Relaxed structures: Ba2Lu2O5

In Ba2Lu2O5, a fraction x of the Lu atoms was replaced by Y. Every composition used one cell of 18 atoms with 4 of these sites, and the atoms and the lattice relaxed.

Ba2Lu2O5 (Ima2), relaxed in r2SCAN+D3(BJ)-ATM:
{"group": "Ima2", "cell": {"a": 16.507, "b": 6.298, "c": 6.116}, "sites": [["Ba", "8c", 0.1072, 0.5218, 0.4992], ["Lu", "4a", 0, 0, 0.5062], ["Lu", "4b", 0.25, 0.0687, 0.4684], ["O", "4b", 0.25, 0.1409, 0.1344], ["O", "8c", 0.0116, 0.2454, 0.2532], ["O", "8c", 0.1373, 0.5649, 0.0284]]}

Ba2Lu2O5 (Ima2), relaxed in B3LYP+SOC:
{"group": "Ima2", "cell": {"a": 16.705, "b": 6.384, "c": 6.206}, "sites": [["Ba", "8c", 0.1074, 0.5249, 0.4994], ["Lu", "4a", 0, 0, 0.5069], ["Lu", "4b", 0.25, 0.0701, 0.4664], ["O", "4b", 0.25, 0.1408, 0.1326], ["O", "8c", 0.0113, 0.246, 0.2549], ["O", "8c", 0.1381, 0.5651, 0.0281]]}

Ba4YLu3O10 (C2), relaxed in PBEsol:
{"group": "C2", "cell": {"a": 17.52, "b": 6.129, "c": 6.327, "beta": 111.16}, "sites": [["Ba", "4c", 0.1075, 0.5025, 0.6306], ["Ba", "4c", 0.1077, 0.0033, 0.0826], ["Lu", "2b", 0, 0.9948, 0.5], ["Lu", "4c", 0.2492, 0.0317, 0.6792], ["O", "4c", 0.0129, 0.7504, 0.2594], ["O", "4c", 0.0131, 0.247, 0.2709], ["O", "4c", 0.1373, 0.9688, 0.7067], ["O", "4c", 0.1399, 0.4652, 0.0673], ["O", "4c", 0.2498, 0.8655, 0.3907], ["Y", "2a", 0, 0.4948, 0]]}

Ba4YLu3O10 (C2), relaxed in r2SCAN:
{"group": "C2", "cell": {"a": 17.693, "b": 6.172, "c": 6.365, "beta": 111.07}, "sites": [["Ba", "4c", 0.1078, 0.5015, 0.6301], ["Ba", "4c", 0.1079, 0.0021, 0.0837], ["Lu", "2b", 0, 0.9944, 0.5], ["Lu", "4c", 0.2491, 0.0317, 0.6793], ["O", "4c", 0.0122, 0.7494, 0.2597], ["O", "4c", 0.0125, 0.2457, 0.2695], ["O", "4c", 0.1372, 0.9723, 0.7041], ["O", "4c", 0.14, 0.4687, 0.0697], ["O", "4c", 0.2498, 0.8634, 0.3934], ["Y", "2a", 0, 0.4944, 0]]}

Ba4YLu3O10 (C2), relaxed in r2SCAN+D3(BJ)-ATM:
{"group": "C2", "cell": {"a": 17.641, "b": 6.156, "c": 6.35, "beta": 111.06}, "sites": [["Ba", "4c", 0.1079, 0.5021, 0.6298], ["Ba", "4c", 0.1081, 0.0027, 0.084], ["Lu", "2b", 0, 0.9947, 0.5], ["Lu", "4c", 0.2491, 0.0314, 0.6798], ["O", "4c", 0.0126, 0.7498, 0.2598], ["O", "4c", 0.0128, 0.2461, 0.2701], ["O", "4c", 0.1372, 0.9713, 0.7047], ["O", "4c", 0.14, 0.4677, 0.0689], ["O", "4c", 0.2498, 0.8635, 0.3932], ["Y", "2a", 0, 0.4946, 0]]}

Ba4YLu3O10 (C2), relaxed in B3LYP+SOC:
{"group": "C2", "cell": {"a": 17.879, "b": 6.238, "c": 6.425, "beta": 111.05}, "sites": [["Ba", "4c", 0.1079, 0.4985, 0.5829], ["Ba", "4c", 0.1081, 0.998, 0.1349], ["Lu", "2b", 0, 0.0063, 0.5], ["Lu", "4c", 0.2493, 0.9665, 0.8199], ["O", "4c", 0.0118, 0.2527, 0.7641], ["O", "4c", 0.012, 0.7557, 0.7561], ["O", "4c", 0.1381, 0.0283, 0.5713], ["O", "4c", 0.1402, 0.5309, 0.2096], ["O", "4c", 0.2498, 0.134, 0.1074], ["Y", "2a", 0, 0.5063, 0]]}

Ba2YLuO5 (P1), relaxed in PBEsol:
18
Lattice="-0.0001 -0.0009 6.1321 -0.0006 6.3268 -0.0009 -8.233 3.1638 3.0657" pbc="T T T"
O -0.207 1.6 1.528
O -4.113 2.331 2.259
O -5.968 5.87 2.839
O -2.225 5.887 2.86
Ba -6.478 3.311 3.072
Ba -1.758 3.321 3.077
Y -4.104 6.758 3.265
O -0.22 1.527 4.572
O -8.017 7.882 4.592
O -4.12 7.197 5.376
O -5.971 3.596 5.933
O -2.305 3.615 5.909
Lu -8.223 3.16 6.093
Y -0.011 3.159 6.093
Ba -1.756 6.178 6.148
Ba -6.476 6.168 6.151
Lu -4.13 2.732 6.336
O -8.022 7.954 7.639

Ba2YLuO5 (P1), relaxed in r2SCAN:
18
Lattice="-0.0002 -0.0009 6.1754 0.0009 6.3624 -0.001 -8.3265 3.1796 3.0875" pbc="T T T"
O -0.198 1.602 1.532
O -4.159 2.333 2.265
O -6.035 5.917 2.883
O -2.245 5.938 2.903
Ba -6.549 3.322 3.086
Ba -1.78 3.335 3.09
Y -4.148 6.793 3.289
O -0.209 1.541 4.595
O -8.121 7.931 4.617
O -4.166 7.25 5.407
O -6.04 3.595 5.996
O -2.333 3.618 5.972
Lu -8.317 3.175 6.133
Y -0.01 3.177 6.132
Ba -6.546 6.204 6.186
Ba -1.776 6.218 6.182
Lu -4.178 2.748 6.382
O -8.124 7.991 7.684

Ba2YLuO5 (P1), relaxed in r2SCAN+D3(BJ)-ATM:
18
Lattice="-0.0001 -0.0008 6.1578 0.0015 6.3478 -0.0008 -8.3034 3.1716 3.0787" pbc="T T T"
O -0.203 1.6 1.53
O -4.148 2.329 2.261
O -6.019 5.899 2.869
O -2.238 5.92 2.889
Ba -6.529 3.311 3.081
Ba -1.777 3.325 3.085
Y -4.136 6.775 3.278
O -0.213 1.536 4.584
O -8.092 7.911 4.607
O -4.154 7.23 5.394
O -2.327 3.614 5.948
O -6.023 3.591 5.972
Lu -8.294 3.167 6.117
Y -0.01 3.17 6.116
Ba -6.526 6.192 6.171
Ba -1.772 6.206 6.168
Lu -4.166 2.744 6.362
O -8.095 7.974 7.664

Ba2YLuO5 (P1), relaxed in B3LYP+SOC:
18
Lattice="0 -0.0009 6.2438 -0.0001 6.4244 -0.001 -8.3965 3.2119 3.1213" pbc="T T T"
O -0.197 1.617 1.538
O -4.195 2.347 2.298
O -6.075 5.978 2.92
O -2.286 5.994 2.935
Ba -6.598 3.371 3.124
Ba -1.802 3.383 3.128
Y -4.186 6.867 3.334
O -0.204 1.563 4.64
O -8.195 8.011 4.657
O -4.201 7.321 5.465
O -2.357 3.653 6.041
O -6.077 3.636 6.058
Y -0.007 3.208 6.199
Lu -8.39 9.632 6.197
Ba -6.595 6.251 6.256
Ba -1.799 6.263 6.253
Lu -4.21 2.769 6.46
O -8.196 8.064 7.762

Ba4Y3LuO10 (Cm), relaxed in PBEsol:
{"group": "Cm", "cell": {"a": 8.87, "b": 16.424, "c": 6.172, "beta": 134.08}, "sites": [["Ba", "4b", 0.2251, 0.3574, 0.9704], ["Ba", "4b", 0.2748, 0.1426, 0.0217], ["Lu", "2a", 0.1817, 0, 0.3987], ["O", "2a", 0.116, 0, 0.9996], ["O", "2a", 0.3902, 0.5, 0.2654], ["O", "4b", 0.0055, 0.2361, 0.0065], ["O", "4b", 0.1749, 0.3876, 0.4627], ["O", "4b", 0.3239, 0.1101, 0.6103], ["O", "4b", 0.4931, 0.2645, 0.4944], ["Y", "2a", 0.3185, 0.5, 0.5361], ["Y", "4b", 0.2494, 0.2493, 0.5049]]}

Ba4Y3LuO10 (Cm), relaxed in r2SCAN+D3(BJ)-ATM:
{"group": "Cm", "cell": {"a": 8.909, "b": 16.562, "c": 6.2, "beta": 134.09}, "sites": [["Ba", "4b", 0.226, 0.3577, 0.9721], ["Ba", "4b", 0.2738, 0.1423, 0.0214], ["Lu", "2a", 0.1823, 0, 0.3992], ["O", "2a", 0.1146, 0, 0.9997], ["O", "2a", 0.3921, 0.5, 0.2683], ["O", "4b", 0.0047, 0.2364, 0.0067], ["O", "4b", 0.1765, 0.3875, 0.4615], ["O", "4b", 0.3222, 0.11, 0.6063], ["O", "4b", 0.4938, 0.2641, 0.4961], ["Y", "2a", 0.3181, 0.5, 0.5357], ["Y", "4b", 0.2494, 0.2493, 0.5052]]}

Ba4Y3LuO10 (Cm), relaxed in B3LYP+SOC:
{"group": "Cm", "cell": {"a": 9.01, "b": 16.771, "c": 6.278, "beta": 134.15}, "sites": [["Ba", "4b", 0.2234, 0.3578, 0.9701], ["Ba", "4b", 0.2766, 0.1422, 0.0247], ["Lu", "2a", 0.1808, 0, 0.3962], ["O", "2a", 0.1137, 0, 0.997], ["O", "2a", 0.3916, 0.5, 0.2677], ["O", "4b", 0.0037, 0.2374, 0.0081], ["O", "4b", 0.1786, 0.3883, 0.4615], ["O", "4b", 0.3204, 0.1098, 0.6025], ["O", "4b", 0.4951, 0.263, 0.4996], ["Y", "2a", 0.3194, 0.5, 0.5353], ["Y", "4b", 0.2495, 0.2495, 0.5061]]}

Ba2Y2O5 (Ima2), relaxed in PBEsol:
{"group": "Ima2", "cell": {"a": 16.543, "b": 6.373, "c": 6.175}, "sites": [["Ba", "8c", 0.1065, 0.5248, 0.4965], ["O", "4b", 0.25, 0.1315, 0.1228], ["O", "8c", 0.0143, 0.2438, 0.2523], ["O", "8c", 0.1376, 0.5744, 0.0389], ["Y", "4a", 0, 0, 0.5064], ["Y", "4b", 0.25, 0.0662, 0.4663]]}

Ba2Y2O5 (Ima2), relaxed in r2SCAN:
{"group": "Ima2", "cell": {"a": 16.746, "b": 6.413, "c": 6.221}, "sites": [["Ba", "8c", 0.1066, 0.5243, 0.4981], ["O", "4b", 0.25, 0.1328, 0.1237], ["O", "8c", 0.0134, 0.2448, 0.2539], ["O", "8c", 0.1376, 0.5717, 0.0351], ["Y", "4a", 0, 0, 0.5071], ["Y", "4b", 0.25, 0.0661, 0.4659]]}

Ba2Y2O5 (Ima2), relaxed in r2SCAN+D3(BJ)-ATM:
{"group": "Ima2", "cell": {"a": 16.698, "b": 6.398, "c": 6.203}, "sites": [["Ba", "8c", 0.1067, 0.5239, 0.4976], ["O", "4b", 0.25, 0.1324, 0.1233], ["O", "8c", 0.0138, 0.2446, 0.2534], ["O", "8c", 0.1376, 0.5724, 0.0362], ["Y", "4a", 0, 0, 0.5069], ["Y", "4b", 0.25, 0.0657, 0.4662]]}

Ba2Y2O5 (Ima2), relaxed in B3LYP+SOC:
{"group": "Ima2", "cell": {"a": 16.872, "b": 6.466, "c": 6.283}, "sites": [["Ba", "8c", 0.1071, 0.5265, 0.4976], ["O", "4b", 0.25, 0.1342, 0.1243], ["O", "8c", 0.0129, 0.2457, 0.2554], ["O", "8c", 0.1383, 0.5709, 0.0341], ["Y", "4a", 0, 0, 0.5073], ["Y", "4b", 0.25, 0.0674, 0.4649]]}
